Relaxed structures: RuCoNi2Si8

In RuCoNi2Si8 at 2.5 GPa, every Ni atom was replaced by Zr, Pd or Pt. Each began in the structure of RuCoNi2Si8, and the atoms and the lattice relaxed at 2.5 GPa within its symmetry.

RuCoNi2Si8 (P2/m), at 2.5 GPa, relaxed in WC (SIESTA):
{"group": "P2/m", "cell": {"a": 6.689, "b": 3.79, "c": 6.695, "beta": 110.2}, "sites": [["Co", "1g", 0.5, 0, 0.5], ["Ni", "1a", 0, 0, 0], ["Ni", "1f", 0, 0.5, 0.5], ["Ru", "1e", 0.5, 0.5, 0], ["Si", "2m", 0.1305, 0, 0.3771], ["Si", "2m", 0.3698, 0, 0.138], ["Si", "2n", 0.1176, 0.5, 0.8718], ["Si", "2n", 0.3759, 0.5, 0.6152]]}

RuCoZr2Si8 (P2/m), at 2.5 GPa, relaxed in PBE (VASP):
{"group": "P2/m", "cell": {"a": 6.386, "b": 3.681, "c": 8.413, "beta": 104.62}, "sites": [["Co", "1g", 0.5, 0, 0.5], ["Ru", "1f", 0, 0.5, 0.5], ["Si", "2m", 0.1253, 0, 0.3576], ["Si", "2m", 0.4081, 0, 0.2155], ["Si", "2n", 0.1002, 0.5, 0.7924], ["Si", "2n", 0.3847, 0.5, 0.6315], ["Zr", "1a", 0, 0, 0], ["Zr", "1e", 0.5, 0.5, 0]]}

RuCoZr2Si8 (P2/m), at 2.5 GPa, relaxed in WC (SIESTA):
{"group": "P2/m", "cell": {"a": 6.372, "b": 3.662, "c": 8.376, "beta": 104.72}, "sites": [["Co", "1g", 0.5, 0, 0.5], ["Ru", "1f", 0, 0.5, 0.5], ["Si", "2m", 0.1276, 0, 0.3586], ["Si", "2m", 0.4083, 0, 0.2142], ["Si", "2n", 0.1015, 0.5, 0.7939], ["Si", "2n", 0.3849, 0.5, 0.6291], ["Zr", "1a", 0, 0, 0], ["Zr", "1e", 0.5, 0.5, 0]]}

RuCoPd2Si8 (P2/m), at 2.5 GPa, relaxed in PBE (VASP):
{"group": "P2/m", "cell": {"a": 6.934, "b": 3.888, "c": 7.033, "beta": 110.38}, "sites": [["Co", "1g", 0.5, 0, 0.5], ["Pd", "1a", 0, 0, 0], ["Pd", "1e", 0.5, 0.5, 0], ["Ru", "1f", 0, 0.5, 0.5], ["Si", "2m", 0.1413, 0, 0.3836], ["Si", "2m", 0.3809, 0, 0.1524], ["Si", "2n", 0.1221, 0.5, 0.8625], ["Si", "2n", 0.3792, 0.5, 0.6115]]}

RuCoPd2Si8 (P2/m), at 2.5 GPa, relaxed in WC (SIESTA):
{"group": "P2/m", "cell": {"a": 6.924, "b": 3.88, "c": 7.002, "beta": 110.29}, "sites": [["Co", "1g", 0.5, 0, 0.5], ["Pd", "1a", 0, 0, 0], ["Pd", "1e", 0.5, 0.5, 0], ["Ru", "1f", 0, 0.5, 0.5], ["Si", "2m", 0.1427, 0, 0.3846], ["Si", "2m", 0.3809, 0, 0.1519], ["Si", "2n", 0.123, 0.5, 0.8636], ["Si", "2n", 0.3793, 0.5, 0.6109]]}

RuCoPt2Si8 (P2/m), at 2.5 GPa, relaxed in PBE (VASP):
{"group": "P2/m", "cell": {"a": 6.905, "b": 3.914, "c": 7.032, "beta": 109.9}, "sites": [["Co", "1g", 0.5, 0, 0.5], ["Pt", "1a", 0, 0, 0], ["Pt", "1e", 0.5, 0.5, 0], ["Ru", "1f", 0, 0.5, 0.5], ["Si", "2m", 0.1406, 0, 0.3847], ["Si", "2m", 0.3832, 0, 0.1528], ["Si", "2n", 0.121, 0.5, 0.8609], ["Si", "2n", 0.3788, 0.5, 0.6105]]}

RuCoPt2Si8 (P2/m), at 2.5 GPa, relaxed in WC (SIESTA):
{"group": "P2/m", "cell": {"a": 6.9, "b": 3.913, "c": 6.998, "beta": 109.87}, "sites": [["Co", "1g", 0.5, 0, 0.5], ["Pt", "1a", 0, 0, 0], ["Pt", "1e", 0.5, 0.5, 0], ["Ru", "1f", 0, 0.5, 0.5], ["Si", "2m", 0.1418, 0, 0.386], ["Si", "2m", 0.3832, 0, 0.1521], ["Si", "2n", 0.1217, 0.5, 0.8622], ["Si", "2n", 0.379, 0.5, 0.6098]]}
